Relaxed structures: Sn2ZrS4Te2

A uniaxial stress strained Sn2ZrS4Te2 along [11-20]. Positive strain is tensile. Indices refer to the conventional cell of the ordered crystal (P-3m1). The atoms and the rest of the lattice relaxed, so that the only stress is the imposed one.

Sn2ZrS4Te2 (P-3m1), -0.75% uniaxial strain along [11-20], relaxed in r2SCAN+rVV10 (VASP):
{"group": "C2/m", "cell": {"a": 6.591, "b": 3.766, "c": 18.823, "beta": 90.22}, "sites": [["S", "4i", 0.1665, 0.5, 0.9257], ["S", "4i", 0.1666, 0.5, 0.5768], ["Sn", "4i", 0.0008, 0, 0.6529], ["Te", "4i", 0.167, 0.5, 0.2465], ["Zr", "2a", 0, 0, 0]]}

Sn2ZrS4Te2 (P-3m1), -0.75% uniaxial strain along [11-20], relaxed in rev-vdW-DF2 (VASP):
{"group": "C2/m", "cell": {"a": 6.563, "b": 3.751, "c": 18.735, "beta": 90.25}, "sites": [["S", "4i", 0.1664, 0.5, 0.9244], ["S", "4i", 0.1666, 0.5, 0.5731], ["Sn", "4i", 0.0003, 0, 0.6513], ["Te", "4i", 0.1668, 0.5, 0.2436], ["Zr", "2a", 0, 0, 0]]}

Sn2ZrS4Te2 (P-3m1), -1.5% uniaxial strain along [11-20], relaxed in r2SCAN+rVV10 (VASP):
{"group": "C2/m", "cell": {"a": 6.603, "b": 3.738, "c": 18.863, "beta": 90.4}, "sites": [["S", "4i", 0.1665, 0.5, 0.9255], ["S", "4i", 0.1668, 0.5, 0.5769], ["Sn", "4i", 0.0015, 0, 0.6529], ["Te", "4i", 0.1666, 0.5, 0.2463], ["Zr", "2a", 0, 0, 0]]}

Sn2ZrS4Te2 (P-3m1), -1.5% uniaxial strain along [11-20], relaxed in rev-vdW-DF2 (VASP):
{"group": "C2/m", "cell": {"a": 6.582, "b": 3.723, "c": 18.77, "beta": 90.54}, "sites": [["S", "4i", 0.1661, 0.5, 0.9243], ["S", "4i", 0.1666, 0.5, 0.5731], ["Sn", "4i", 0.0008, 0, 0.6512], ["Te", "4i", 0.1671, 0.5, 0.2433], ["Zr", "2a", 0, 0, 0]]}

Sn2ZrS4Te2 (P-3m1), -2.25% uniaxial strain along [11-20], relaxed in r2SCAN+rVV10 (VASP):
{"group": "C2/m", "cell": {"a": 6.613, "b": 3.709, "c": 18.909, "beta": 90.53}, "sites": [["S", "4i", 0.1666, 0.5, 0.9254], ["S", "4i", 0.167, 0.5, 0.577], ["Sn", "4i", 0.0019, 0, 0.653], ["Te", "4i", 0.1664, 0.5, 0.246], ["Zr", "2a", 0, 0, 0]]}

Sn2ZrS4Te2 (P-3m1), -2.25% uniaxial strain along [11-20], relaxed in rev-vdW-DF2 (VASP):
{"group": "C2/m", "cell": {"a": 6.598, "b": 3.694, "c": 18.804, "beta": 90.83}, "sites": [["S", "4i", 0.1657, 0.5, 0.9242], ["S", "4i", 0.1665, 0.5, 0.5731], ["Sn", "4i", 0.0011, 0, 0.6512], ["Te", "4i", 0.1671, 0.5, 0.243], ["Zr", "2a", 0, 0, 0]]}

Sn2ZrS4Te2 (P-3m1), -2.25% uniaxial strain along [11-20], other dimensions held, relaxed in r2SCAN+rVV10 (VASP):
{"group": "C2/m", "cell": {"a": 6.572, "b": 3.709, "c": 18.79, "beta": 90.0}, "sites": [["S", "4i", 0.1663, 0.5, 0.5762], ["S", "4i", 0.1681, 0.5, 0.9247], ["Sn", "4i", 0.0009, 0, 0.3471], ["Te", "4i", 0.1703, 0.5, 0.2452], ["Zr", "2a", 0, 0, 0]]}

Sn2ZrS4Te2 (P-3m1), -2.25% uniaxial strain along [11-20], other dimensions held, relaxed in rev-vdW-DF2 (VASP):
{"group": "C2/m", "cell": {"a": 6.546, "b": 3.694, "c": 18.703, "beta": 90.0}, "sites": [["S", "4i", 0.1677, 0.5, 0.5723], ["S", "4i", 0.1682, 0.5, 0.9234], ["Sn", "4i", 0, 0, 0.6511], ["Te", "4i", 0.1707, 0.5, 0.2424], ["Zr", "2a", 0, 0, 0]]}
